Relaxed structures: BaTiO3

In BaTiO3, one Ba atom in 7 was replaced by Sr, Y or Cs. All runs used one cell of 35 atoms, in which the atoms and the lattice relaxed.

Sr substituting for Ba in BaTiO3 (R3m), 1 in 7, relaxed in r2SCAN:
{"group": "R3", "cell": {"a": 14.967, "c": 6.964}, "sites": [["Ba", "9b", 0.0474, 0.809, 0.6659], ["Ba", "9b", 0.1424, 0.4282, 0.0009], ["O", "9b", 0.0233, 0.9065, 0.3466], ["O", "9b", 0.0263, 0.4061, 0.3504], ["O", "9b", 0.0714, 0.7175, 0.0133], ["O", "9b", 0.0716, 0.2115, 0.0152], ["O", "9b", 0.119, 0.0238, 0.6847], ["O", "9b", 0.1665, 0.3355, 0.3483], ["O", "9b", 0.1913, 0.7355, 0.6809], ["Sr", "3a", 0, 0, 0.9921], ["Ti", "3a", 0, 0, 0.486], ["Ti", "9b", 0.0473, 0.811, 0.1533], ["Ti", "9b", 0.1441, 0.4301, 0.4886]]}

Sr substituting for Ba in BaTiO3 (R3m), 1 in 7, relaxed in PBEsol:
{"group": "R3", "cell": {"a": 14.856, "c": 6.901}, "sites": [["Ba", "9b", 0.0475, 0.2383, 0.6654], ["Ba", "9b", 0.1425, 0.7141, 0.9998], ["O", "9b", 0.0015, 0.4999, 0.9864], ["O", "9b", 0.0217, 0.6169, 0.3214], ["O", "9b", 0.0237, 0.1186, 0.3163], ["O", "9b", 0.0695, 0.8581, 0.9867], ["O", "9b", 0.0724, 0.3586, 0.9847], ["O", "9b", 0.1174, 0.094, 0.6542], ["O", "9b", 0.1928, 0.4549, 0.6525], ["Sr", "3a", 0, 0, 0.0068], ["Ti", "3a", 0, 0, 0.511], ["Ti", "9b", 0.0473, 0.2369, 0.1754], ["Ti", "9b", 0.1439, 0.714, 0.5103]]}

Y substituting for Ba in BaTiO3 (R3m), 1 in 7, relaxed in r2SCAN:
{"group": "R3", "cell": {"a": 14.872, "c": 6.919}, "sites": [["Ba", "9b", 0.0475, 0.2378, 0.6599], ["Ba", "9b", 0.1416, 0.714, 0.9972], ["O", "9b", 0.0021, 0.5003, 0.9913], ["O", "9b", 0.0216, 0.6163, 0.3289], ["O", "9b", 0.0221, 0.1131, 0.3084], ["O", "9b", 0.0678, 0.8625, 0.9914], ["O", "9b", 0.073, 0.3569, 0.9876], ["O", "9b", 0.1181, 0.0943, 0.6552], ["O", "9b", 0.1955, 0.4598, 0.6559], ["Ti", "3a", 0, 0, 0.5128], ["Ti", "9b", 0.0481, 0.2385, 0.1598], ["Ti", "9b", 0.1441, 0.7143, 0.5012], ["Y", "3a", 0, 0, 0.0538]]}

Y substituting for Ba in BaTiO3 (R3m), 1 in 7, relaxed in PBEsol:
{"group": "R3", "cell": {"a": 14.773, "c": 6.87}, "sites": [["Ba", "9b", 0.0474, 0.2377, 0.6598], ["Ba", "9b", 0.1416, 0.7141, 0.9961], ["O", "9b", 0.0017, 0.5005, 0.9927], ["O", "9b", 0.0221, 0.1129, 0.3098], ["O", "9b", 0.0221, 0.6167, 0.33], ["O", "9b", 0.0679, 0.8627, 0.9921], ["O", "9b", 0.073, 0.3568, 0.9884], ["O", "9b", 0.1187, 0.0947, 0.6554], ["O", "9b", 0.1951, 0.4597, 0.6568], ["Ti", "3a", 0, 0, 0.5108], ["Ti", "9b", 0.0481, 0.2382, 0.1583], ["Ti", "9b", 0.144, 0.7145, 0.4983], ["Y", "3a", 0, 0, 0.0536]]}

Cs substituting for Ba in BaTiO3 (R3m), 1 in 7, relaxed in r2SCAN:
{"group": "R3", "cell": {"a": 15.104, "c": 7.031}, "sites": [["Ba", "9b", 0.0472, 0.8104, 0.6687], ["Ba", "9b", 0.144, 0.4301, 0.996], ["Cs", "3a", 0, 0, 0.0001], ["O", "9b", 0.0236, 0.9055, 0.3549], ["O", "9b", 0.0258, 0.4036, 0.3476], ["O", "9b", 0.0705, 0.7143, 0.0209], ["O", "9b", 0.0775, 0.2214, 0.0148], ["O", "9b", 0.1261, 0.0252, 0.6744], ["O", "9b", 0.1653, 0.3341, 0.3506], ["O", "9b", 0.1834, 0.7367, 0.6834], ["Ti", "3a", 0, 0, 0.4829], ["Ti", "9b", 0.0478, 0.8089, 0.1522], ["Ti", "9b", 0.1422, 0.428, 0.4832]]}

Cs substituting for Ba in BaTiO3 (R3m), 1 in 7, relaxed in PBEsol:
{"group": "R3", "cell": {"a": 14.974, "c": 6.954}, "sites": [["Ba", "9b", 0.0472, 0.8103, 0.6697], ["Ba", "9b", 0.1439, 0.43, 0.9975], ["Cs", "3a", 0, 0, 0.001], ["O", "9b", 0.0237, 0.9047, 0.3535], ["O", "9b", 0.0253, 0.4036, 0.3462], ["O", "9b", 0.0706, 0.7138, 0.0192], ["O", "9b", 0.0764, 0.221, 0.0134], ["O", "9b", 0.1249, 0.0249, 0.6731], ["O", "9b", 0.1656, 0.3337, 0.3491], ["O", "9b", 0.1844, 0.7377, 0.6819], ["Ti", "3a", 0, 0, 0.486], ["Ti", "9b", 0.0478, 0.8092, 0.1552], ["Ti", "9b", 0.1425, 0.4283, 0.4864]]}
